Relaxed structures: Si3N4

The crystal structure of Si3N4 was changed from P31c to P63/m, P63 or Fd-3m. The composition was held, and the atoms and the lattice relaxed within each structure's symmetry.

Si3N4 (P31c), relaxed in PBEsol (VASP):
{"group": "P31c", "cell": {"a": 7.774, "c": 5.635}, "sites": [["N", "2a", 0, 0, 0.4896], ["N", "2b", "1/3", "2/3", 0.1397], ["N", "6c", 0.004, 0.3191, 0.2351], ["N", "6c", 0.0452, 0.6558, 0.4689], ["Si", "6c", 0.0825, 0.5708, 0.1961], ["Si", "6c", 0.0859, 0.2534, 0.4888]]}

Si3N4 (Fd-3m), relaxed in PBEsol (VASP):
{"group": "Fd-3m", "origin": 2, "cell": {"a": 7.746}, "sites": [["N", "32e", 0.0074, 0.0074, 0.2426], ["Si", "8b", 0.125, 0.125, 0.625], ["Si", "16c", 0, 0, 0]]}
